Computed properties of MnCr2TiSe6 (R3)

The starting structure is a calculated one from the Alexandria database (agm004947696).

Method
Structure relaxed by r2SCAN in the program VASP. Also run on that structure: the hybrid HSE06 (VASP). Relaxed separately: PBEsol (VASP).

Computing times, on virtual CPUs of a shared Intel Xeon server
Method | k-points | One run
r2SCAN (VASP) | 6×6×6 | not given
r2SCAN (GPAW) | 6×6×6 | 15 min on 8 CPUs
PBEsol (VASP) | 6×6×6 | not given
MS0 (VASP) | 6×6×6 | not given
HSE06 (VASP) | 4×4×4 | not given
PBEsol+DMFT (w2dynamics) | 6×6×6 | not given
One run is the wall time to compute the 10-atom cell from scratch, at fixed geometry with those k-points, plus any analysis of its bands, orbitals and charges, which differs between methods. DMFT's k-points and times are for primitive cells, which can have fewer atoms, and one run covers its bands and all the iterations of its loop.

The formation energy's elemental references include antiferromagnetic fcc Mn. Bulk MnCr2TiSe6 was computed with one antiparallel order, which can lower its symmetry. At its relaxed geometry under PBEsol, the parallel order ends about 75 meV per magnetic atom higher, and no other order was tried. That test may not hold for r2SCAN, which finds much larger moments.

Structure
The crystal is trigonal, R3 (No. 146, hexagonal axes), with a = 6.400 Å, c = 17.481 Å. Its sites are Ti 3a (0, 0, 0.5029); Cr 3a (0, 0, 0.1831), 3a (0, 0, 0.6850); Mn 3a (0, 0, 0.9990); Se 9b (0.3214, 0.0013, 0.0943), 9b (0.3208, 0.3466, 0.2596). Ti has 6 Se at 2.55 Å; Mn has 6 Se at 2.59 to 2.64 Å; Cr has 6 Se at 2.52 to 2.58 Å.

Properties
Property | r2SCAN | HSE06 | PBEsol
Band gap (eV) | 0.20 | 0.51 | 0.00
Formation energy (eV/atom) | −0.924 | n/a | −0.616
Spin moment per atom (μB) | 0.10 | 0.10 | 0.10
Volume per atom (Å³) | 20.67 | n/a | 18.87

The r2SCAN gap is so narrow that the bands may be crossed or inverted. In GPAW, r2SCAN gives a band gap of 0.28 eV. Dynamical mean-field theory (PBEsol+DMFT in w2dynamics; U = 4.5 eV and J = 0.7 eV on Cr d; U = 6 eV and J = 0.76 eV on Mn d; U = 3.7 eV and J = 0.57 eV on Ti d; a static U of 3 eV on Se p) describes the paramagnet at 600 K. Such results depend on U and J, and a gap is typically 0.6 eV off. The paramagnet is an insulator, whose states are 41% Ti and Cr and Mn d just below the gap and 72% just above. It has a gap of about 0.3 eV and unscreened d moments of up to 4.6 μB.

Stability
At 0 K, the machine-learned potential PET-OMat-S finds no imaginary vibration in a supercell of 80 atoms.